Relaxed structures: Ag3Pd3InSb

Biaxial strain was applied to Ag3Pd3InSb in the (010) plane. Positive strain is tensile. Indices refer to the conventional cell of the ordered crystal (Imm2). On the tetragonal axes of the simpler crystal in which Ag and Pd aren't told apart, (010) is of the type {100}. The atoms and the rest of the lattice relaxed, so that the only stress is the imposed one.

Ag3Pd3InSb (Imm2), -2.4% biaxial strain in the (010) plane, relaxed in r2SCAN:
{"group": "Imm2", "cell": {"a": 4.675, "b": 4.911, "c": 11.94}, "sites": [["Ag", "2a", 0, 0, 0.248], ["Ag", "2a", 0, 0, 0.7516], ["Ag", "2b", 0, 0.5, 0.6333], ["In", "2a", 0, 0, 0.9972], ["Pd", "2b", 0, 0.5, 0.12], ["Pd", "2b", 0, 0.5, 0.3801], ["Pd", "2b", 0, 0.5, 0.8773], ["Sb", "2a", 0, 0, 0.4924]]}

Ag3Pd3InSb (Imm2), -2.4% biaxial strain in the (010) plane, relaxed in PBEsol:
{"group": "Imm2", "cell": {"a": 4.654, "b": 4.902, "c": 11.667}, "sites": [["Ag", "2a", 0, 0, 0.2479], ["Ag", "2a", 0, 0, 0.7512], ["Ag", "2b", 0, 0.5, 0.6322], ["In", "2a", 0, 0, 0.9974], ["Pd", "2b", 0, 0.5, 0.1222], ["Pd", "2b", 0, 0.5, 0.3782], ["Pd", "2b", 0, 0.5, 0.8771], ["Sb", "2a", 0, 0, 0.4937]]}

Ag3Pd3InSb (Imm2), -2.4% biaxial strain in the (010) plane, relaxed in HSE06:
{"group": "Imm2", "cell": {"a": 4.643, "b": 4.869, "c": 12.176}, "sites": [["Ag", "2a", 0, 0, 0.2494], ["Ag", "2a", 0, 0, 0.7515], ["Ag", "2b", 0, 0.5, 0.6327], ["In", "2a", 0, 0, 0.9972], ["Pd", "2b", 0, 0.5, 0.1168], ["Pd", "2b", 0, 0.5, 0.3825], ["Pd", "2b", 0, 0.5, 0.8787], ["Sb", "2a", 0, 0, 0.4912]]}

Ag3Pd3InSb (Imm2), -1.2% biaxial strain in the (010) plane, relaxed in r2SCAN:
{"group": "Imm2", "cell": {"a": 4.732, "b": 4.846, "c": 12.087}, "sites": [["Ag", "2a", 0, 0, 0.2479], ["Ag", "2a", 0, 0, 0.752], ["Ag", "2b", 0, 0.5, 0.6341], ["In", "2a", 0, 0, 0.9971], ["Pd", "2b", 0, 0.5, 0.119], ["Pd", "2b", 0, 0.5, 0.3806], ["Pd", "2b", 0, 0.5, 0.8775], ["Sb", "2a", 0, 0, 0.4918]]}

Ag3Pd3InSb (Imm2), -1.2% biaxial strain in the (010) plane, relaxed in PBEsol:
{"group": "Imm2", "cell": {"a": 4.711, "b": 4.836, "c": 11.811}, "sites": [["Ag", "2a", 0, 0, 0.2478], ["Ag", "2a", 0, 0, 0.7516], ["Ag", "2b", 0, 0.5, 0.6329], ["In", "2a", 0, 0, 0.9973], ["Pd", "2b", 0, 0.5, 0.1215], ["Pd", "2b", 0, 0.5, 0.3785], ["Pd", "2b", 0, 0.5, 0.8773], ["Sb", "2a", 0, 0, 0.4931]]}

Ag3Pd3InSb (Imm2), -1.2% biaxial strain in the (010) plane, relaxed in HSE06:
{"group": "Imm2", "cell": {"a": 4.7, "b": 4.814, "c": 12.326}, "sites": [["Ag", "2a", 0, 0, 0.2494], ["Ag", "2a", 0, 0, 0.752], ["Ag", "2b", 0, 0.5, 0.6331], ["In", "2a", 0, 0, 0.997], ["Pd", "2b", 0, 0.5, 0.1158], ["Pd", "2b", 0, 0.5, 0.3832], ["Pd", "2b", 0, 0.5, 0.879], ["Sb", "2a", 0, 0, 0.4906]]}

Ag3Pd3InSb (Imm2), +1.2% biaxial strain in the (010) plane, relaxed in r2SCAN:
{"group": "Imm2", "cell": {"a": 4.738, "b": 4.847, "c": 12.38}, "sites": [["Ag", "2a", 0, 0, 0.2469], ["Ag", "2a", 0, 0, 0.7523], ["Ag", "2b", 0, 0.5, 0.8645], ["In", "2a", 0, 0, 0.0033], ["Pd", "2b", 0, 0.5, 0.1188], ["Pd", "2b", 0, 0.5, 0.383], ["Pd", "2b", 0, 0.5, 0.622], ["Sb", "2a", 0, 0, 0.5092]]}

Ag3Pd3InSb (Imm2), +1.2% biaxial strain in the (010) plane, relaxed in PBEsol:
{"group": "Imm2", "cell": {"a": 4.724, "b": 4.826, "c": 12.098}, "sites": [["Ag", "2a", 0, 0, 0.2475], ["Ag", "2a", 0, 0, 0.7523], ["Ag", "2b", 0, 0.5, 0.8661], ["In", "2a", 0, 0, 0.0029], ["Pd", "2b", 0, 0.5, 0.1211], ["Pd", "2b", 0, 0.5, 0.3799], ["Pd", "2b", 0, 0.5, 0.6222], ["Sb", "2a", 0, 0, 0.508]]}

Ag3Pd3InSb (Imm2), +1.2% biaxial strain in the (010) plane, relaxed in HSE06:
{"group": "Imm2", "cell": {"a": 4.714, "b": 4.814, "c": 12.625}, "sites": [["Ag", "2a", 0, 0, 0.2469], ["Ag", "2a", 0, 0, 0.7507], ["Ag", "2b", 0, 0.5, 0.8663], ["In", "2a", 0, 0, 0.0035], ["Pd", "2b", 0, 0.5, 0.1159], ["Pd", "2b", 0, 0.5, 0.3859], ["Pd", "2b", 0, 0.5, 0.6205], ["Sb", "2a", 0, 0, 0.5103]]}

Ag3Pd3InSb (Imm2), +2.4% biaxial strain in the (010) plane, relaxed in r2SCAN:
{"group": "Imm2", "cell": {"a": 4.687, "b": 4.905, "c": 12.527}, "sites": [["Ag", "2a", 0, 0, 0.2462], ["Ag", "2a", 0, 0, 0.7524], ["Ag", "2b", 0, 0.5, 0.864], ["In", "2a", 0, 0, 0.0036], ["Pd", "2b", 0, 0.5, 0.1188], ["Pd", "2b", 0, 0.5, 0.3839], ["Pd", "2b", 0, 0.5, 0.6216], ["Sb", "2a", 0, 0, 0.5095]]}

Ag3Pd3InSb (Imm2), +2.4% biaxial strain in the (010) plane, relaxed in PBEsol:
{"group": "Imm2", "cell": {"a": 4.672, "b": 4.883, "c": 12.241}, "sites": [["Ag", "2a", 0, 0, 0.2469], ["Ag", "2a", 0, 0, 0.7524], ["Ag", "2b", 0, 0.5, 0.8656], ["In", "2a", 0, 0, 0.003], ["Pd", "2b", 0, 0.5, 0.1211], ["Pd", "2b", 0, 0.5, 0.3806], ["Pd", "2b", 0, 0.5, 0.6219], ["Sb", "2a", 0, 0, 0.5084]]}

Ag3Pd3InSb (Imm2), +2.4% biaxial strain in the (010) plane, relaxed in HSE06:
{"group": "Imm2", "cell": {"a": 4.666, "b": 4.871, "c": 12.775}, "sites": [["Ag", "2a", 0, 0, 0.2463], ["Ag", "2a", 0, 0, 0.7508], ["Ag", "2b", 0, 0.5, 0.8662], ["In", "2a", 0, 0, 0.0038], ["Pd", "2b", 0, 0.5, 0.1157], ["Pd", "2b", 0, 0.5, 0.3866], ["Pd", "2b", 0, 0.5, 0.6201], ["Sb", "2a", 0, 0, 0.5106]]}

Ag3Pd3InSb (Imm2), +2.4% biaxial strain in the (010) plane, other dimensions held, relaxed in r2SCAN:
{"group": "Imm2", "cell": {"a": 4.79, "b": 4.905, "c": 12.527}, "sites": [["Ag", "2a", 0, 0, 0.2462], ["Ag", "2a", 0, 0, 0.7525], ["Ag", "2b", 0, 0.5, 0.863], ["In", "2a", 0, 0, 0.0037], ["Pd", "2b", 0, 0.5, 0.1172], ["Pd", "2b", 0, 0.5, 0.3851], ["Pd", "2b", 0, 0.5, 0.6219], ["Sb", "2a", 0, 0, 0.5105]]}

Ag3Pd3InSb (Imm2), +2.4% biaxial strain in the (010) plane, other dimensions held, relaxed in PBEsol:
{"group": "Imm2", "cell": {"a": 4.778, "b": 4.883, "c": 12.241}, "sites": [["Ag", "2a", 0, 0, 0.2471], ["Ag", "2a", 0, 0, 0.7525], ["Ag", "2b", 0, 0.5, 0.865], ["In", "2a", 0, 0, 0.0031], ["Pd", "2b", 0, 0.5, 0.1203], ["Pd", "2b", 0, 0.5, 0.381], ["Pd", "2b", 0, 0.5, 0.6219], ["Sb", "2a", 0, 0, 0.5092]]}

Ag3Pd3InSb (Imm2), +2.4% biaxial strain in the (010) plane, other dimensions held, relaxed in HSE06:
{"group": "Imm2", "cell": {"a": 4.763, "b": 4.871, "c": 12.775}, "sites": [["Ag", "2a", 0, 0, 0.2463], ["Ag", "2a", 0, 0, 0.7506], ["Ag", "2b", 0, 0.5, 0.8654], ["In", "2a", 0, 0, 0.0038], ["Pd", "2b", 0, 0.5, 0.1143], ["Pd", "2b", 0, 0.5, 0.3878], ["Pd", "2b", 0, 0.5, 0.6201], ["Sb", "2a", 0, 0, 0.5117]]}
